Relaxed structures: Sr2YAgSe4

Hydrostatic pressure was applied to Sr2YAgSe4. The atoms and the lattice relaxed at each pressure.

Sr2YAgSe4 (P2/m), relaxed in vdW-DF-cx (SIESTA):
{"group": "P2/m", "cell": {"a": 7.267, "b": 4.258, "c": 7.383, "beta": 110.03}, "sites": [["Ag", "1a", 0, 0, 0], ["Se", "2m", 0.2324, 0, 0.7353], ["Se", "2n", 0.2267, 0.5, 0.2491], ["Sr", "1e", 0.5, 0.5, 0], ["Sr", "1g", 0.5, 0, 0.5], ["Y", "1f", 0, 0.5, 0.5]]}

Sr2YAgSe4 (P2/m), at 2 GPa, relaxed in r2SCAN (our DFT code):
{"group": "P2/m", "cell": {"a": 7.252, "b": 4.23, "c": 7.319, "beta": 109.84}, "sites": [["Ag", "1a", 0, 0, 0], ["Se", "2m", 0.2322, 0, 0.7367], ["Se", "2n", 0.2279, 0.5, 0.2486], ["Sr", "1e", 0.5, 0.5, 0], ["Sr", "1g", 0.5, 0, 0.5], ["Y", "1f", 0, 0.5, 0.5]]}

Sr2YAgSe4 (P2/m), at 2 GPa, relaxed in PBEsol (our DFT code):
{"group": "P2/m", "cell": {"a": 7.15, "b": 4.178, "c": 7.239, "beta": 110.26}, "sites": [["Ag", "1a", 0, 0, 0], ["Se", "2m", 0.2324, 0, 0.7371], ["Se", "2n", 0.2239, 0.5, 0.2444], ["Sr", "1e", 0.5, 0.5, 0], ["Sr", "1g", 0.5, 0, 0.5], ["Y", "1f", 0, 0.5, 0.5]]}

Sr2YAgSe4 (P2/m), at 2 GPa, relaxed in vdW-DF-cx (SIESTA):
{"group": "P2/m", "cell": {"a": 7.19, "b": 4.214, "c": 7.295, "beta": 110.09}, "sites": [["Ag", "1a", 0, 0, 0], ["Se", "2m", 0.2327, 0, 0.7365], ["Se", "2n", 0.2269, 0.5, 0.2477], ["Sr", "1e", 0.5, 0.5, 0], ["Sr", "1g", 0.5, 0, 0.5], ["Y", "1f", 0, 0.5, 0.5]]}

Sr2YAgSe4 (P2/m), at 4 GPa, relaxed in r2SCAN (our DFT code):
{"group": "P2/m", "cell": {"a": 7.183, "b": 4.19, "c": 7.24, "beta": 109.89}, "sites": [["Ag", "1a", 0, 0, 0], ["Se", "2m", 0.2325, 0, 0.7378], ["Se", "2n", 0.2279, 0.5, 0.2474], ["Sr", "1e", 0.5, 0.5, 0], ["Sr", "1g", 0.5, 0, 0.5], ["Y", "1f", 0, 0.5, 0.5]]}

Sr2YAgSe4 (P2/m), at 4 GPa, relaxed in PBEsol (our DFT code):
{"group": "P2/m", "cell": {"a": 7.081, "b": 4.142, "c": 7.164, "beta": 110.29}, "sites": [["Ag", "1a", 0, 0, 0], ["Se", "2m", 0.2327, 0, 0.7382], ["Se", "2n", 0.2243, 0.5, 0.2435], ["Sr", "1e", 0.5, 0.5, 0], ["Sr", "1g", 0.5, 0, 0.5], ["Y", "1f", 0, 0.5, 0.5]]}

Sr2YAgSe4 (P2/m), at 4 GPa, relaxed in vdW-DF-cx (SIESTA):
{"group": "P2/m", "cell": {"a": 7.122, "b": 4.177, "c": 7.219, "beta": 110.13}, "sites": [["Ag", "1a", 0, 0, 0], ["Se", "2m", 0.233, 0, 0.7374], ["Se", "2n", 0.2271, 0.5, 0.2468], ["Sr", "1e", 0.5, 0.5, 0], ["Sr", "1g", 0.5, 0, 0.5], ["Y", "1f", 0, 0.5, 0.5]]}

Sr2YAgSe4 (P2/m), at 8 GPa, relaxed in r2SCAN (our DFT code):
{"group": "P2/m", "cell": {"a": 7.065, "b": 4.126, "c": 7.11, "beta": 109.99}, "sites": [["Ag", "1a", 0, 0, 0], ["Se", "2m", 0.233, 0, 0.7395], ["Se", "2n", 0.2279, 0.5, 0.2456], ["Sr", "1e", 0.5, 0.5, 0], ["Sr", "1g", 0.5, 0, 0.5], ["Y", "1f", 0, 0.5, 0.5]]}

Sr2YAgSe4 (P2/m), at 8 GPa, relaxed in PBEsol (our DFT code):
{"group": "P2/m", "cell": {"a": 6.961, "b": 4.083, "c": 7.042, "beta": 110.39}, "sites": [["Ag", "1a", 0, 0, 0], ["Se", "2m", 0.2333, 0, 0.7398], ["Se", "2n", 0.2248, 0.5, 0.2422], ["Sr", "1e", 0.5, 0.5, 0], ["Sr", "1g", 0.5, 0, 0.5], ["Y", "1f", 0, 0.5, 0.5]]}

Sr2YAgSe4 (P2/m), at 8 GPa, relaxed in vdW-DF-cx (SIESTA):
{"group": "P2/m", "cell": {"a": 7.004, "b": 4.115, "c": 7.095, "beta": 110.24}, "sites": [["Ag", "1a", 0, 0, 0], ["Se", "2m", 0.2336, 0, 0.7389], ["Se", "2n", 0.2274, 0.5, 0.2454], ["Sr", "1e", 0.5, 0.5, 0], ["Sr", "1g", 0.5, 0, 0.5], ["Y", "1f", 0, 0.5, 0.5]]}
